Relaxed structures: MnFePtNi

Biaxial strain was applied to MnFePtNi in the (010) plane. Positive strain is tensile. Indices refer to the conventional cell of the ordered crystal (Pmmm). On the tetragonal axes of the simpler crystal in which Mn and Fe aren't told apart, (010) is of the type {100}. The atoms and the rest of the lattice relaxed, so that the only stress is the imposed one.

MnFePtNi (Pmmm), +0.8% biaxial strain in the (010) plane, spin-polarized, relaxed in PBE (GPAW):
{"group": "Pmmm", "cell": {"a": 3.695, "b": 3.733, "c": 3.827}, "sites": [["Fe", "1e", 0, 0.5, 0], ["Mn", "1c", 0, 0, 0.5], ["Ni", "1b", 0.5, 0, 0], ["Pt", "1h", 0.5, 0.5, 0.5]]}

MnFePtNi (Pmmm), +1.6% biaxial strain in the (010) plane, spin-polarized, relaxed in PBE (GPAW):
{"group": "Pmmm", "cell": {"a": 3.69, "b": 3.724, "c": 3.857}, "sites": [["Fe", "1b", 0.5, 0, 0], ["Mn", "1c", 0, 0, 0.5], ["Ni", "1e", 0, 0.5, 0], ["Pt", "1h", 0.5, 0.5, 0.5]]}

MnFePtNi (Pmmm), +2.4% biaxial strain in the (010) plane, spin-polarized, relaxed in PBE (GPAW):
{"group": "Pmmm", "cell": {"a": 3.648, "b": 3.753, "c": 3.888}, "sites": [["Fe", "1b", 0.5, 0, 0], ["Mn", "1c", 0, 0, 0.5], ["Ni", "1e", 0, 0.5, 0], ["Pt", "1h", 0.5, 0.5, 0.5]]}

MnFePtNi (Pmmm), +2.4% biaxial strain in the (010) plane, other dimensions held, spin-polarized, relaxed in PBE (GPAW):
{"group": "Pmmm", "cell": {"a": 3.753, "b": 3.776, "c": 3.888}, "sites": [["Fe", "1e", 0, 0.5, 0], ["Mn", "1c", 0, 0, 0.5], ["Ni", "1b", 0.5, 0, 0], ["Pt", "1h", 0.5, 0.5, 0.5]]}
